Crystal record: AgZnH2 (P4/mmm)

The starting structure is that of LiNiH2 (P4/mmm), with Ni replaced by Zn and Li replaced by Ag.

The geometry is from r2SCAN (VASP, 520 eV cutoff) under symmetry constraints. Values from PBEsol (VASP) and the machine-learned potential PET-OMAD-S follow a separate relaxation.

Computing times, on virtual CPUs of a shared Intel Xeon server
Method | k-points | One run
r2SCAN (VASP) | 12×12×10 | not given
r2SCAN (GPAW) | 12×12×10 | 2.2 min on 4 CPUs
PBEsol (VASP) | 12×12×10 | not given
SCAN (VASP) | 12×12×10 | not given
PET-OMAD-S | n/a | under 1 s on 1 CPU
One run is the wall time to compute the 4-atom cell from scratch, at fixed geometry with those k-points, plus any analysis of its bands, orbitals and charges, which differs between methods.

A machine-learned potential finds that this structure, once disturbed, distorts and gains at least 255 meV per atom. The Fermi velocity is from interpolated bands, which at times puts it 10 to 20% too low. The density of states is a broadened average over interpolated bands, and can be 20% or more from the value at the Fermi level itself.

The crystal is tetragonal (P4/mmm). Its primitive cell in POSCAR format:
AgZnH2
1.0
3.3158 0 0
0 3.3158 0
0 0 4.191
H Zn Ag
2 1 1
Direct
0.5 0 0.5
0 0.5 0.5
0.5 0.5 0.5
0 0 0

Formation energy (eV/atom): r2SCAN gives 0.485, PBEsol gives 0.476, PET-OMAD-S gives 0.468
Volume per atom (Å³): r2SCAN gives 11.52, PBEsol gives 10.94, PET-OMAD-S gives 10.85
Density of states at E_F (states/eV per atom): r2SCAN gives 0.16, PBEsol gives 0.17
Highest phonon at Γ (cm⁻¹): PBEsol gives 1738, PET-OMAD-S gives 1783
Mean Fermi velocity (10⁵ m/s): r2SCAN gives 11.5, PBEsol gives 10.4

It has no band gap in r2SCAN. Local-orbital PBEsol in the program SIESTA has no result, as it relaxes the parent to another structure.

At 0 K, PBEsol finds it unstable, with imaginary vibration at the zone centre (down to 644i cm⁻¹). In r2SCAN it is unstable against its elements.